Crystal record: Mg2Cd2SeTe3 (Amm2)

The starting structure is that of CdTe (F-43m), with 1/4 of the Te replaced by Se and 1/2 of the Cd replaced by Mg in one ordered arrangement.

PBE: plane-wave DFT (Quantum ESPRESSO), gave the structure
HSE06: hybrid DFT (VASP), at the PBE geometry
PET-MAD-S 1.6: machine-learned potential, relaxed for itself
r2SCAN: meta-GGA DFT (VASP), at the PBE geometry

Computing times, on virtual CPUs of a shared server
Method | k-points | One run
PBE (Quantum ESPRESSO) | 6×3×3 | 2.9 min on 2 CPUs
r2SCAN (VASP) | 6×3×3 | not given
HSE06 (VASP) | 3×2×2 | not given
PET-MAD-S 1.6 | n/a | under 1 s on 1 CPU
One run is the wall time to compute the 8-atom cell from scratch, at fixed geometry with those k-points, plus any analysis of its bands, orbitals and charges, which differs between methods.

Spin-orbit coupling is left out of the properties listed below, though the crystal holds Te.

The crystal is orthorhombic (Amm2). Its primitive cell in extended XYZ format, in Å:
8
Lattice="0 0 -4.5667 6.4252 4.5718 0 6.4252 -4.5718 0" pbc="T T T"
Mg 12.684 0 0
Mg 6.457 0 0
Se 11.305 0 -2.283
Cd 9.695 -2.202 -2.283
Cd 9.695 2.202 -2.283
Te 7.987 2.318 0
Te 4.868 0 -2.283
Te 7.987 -2.318 0

Cd has 1 Se at 2.73 and 3 Te at 2.85 to 2.86 Å.

Property | Method and value
Band gap (eV) | PBE gives 1.12, HSE06 gives 1.94, r2SCAN gives 1.62
Formation energy (eV/atom) | PBE gives −0.715, PET-MAD-S 1.6 gives −0.890
Volume per atom (Å³) | PBE gives 33.54, PET-MAD-S 1.6 gives 32.61
Bulk modulus (GPa) | PBE gives 36, PET-MAD-S 1.6 gives 39
Harmonic-mean electron mass (m_e) | PBE gives 0.125, r2SCAN gives 0.158
Harmonic-mean hole mass (m_e) | PBE gives 0.28, r2SCAN gives 0.34
Shear modulus (GPa) | PBE gives 13, PET-MAD-S 1.6 gives 13

In PBE the gap is direct; the valence edge is mainly Te p.

At 0 K, PBE finds no imaginary vibration at the zone centre.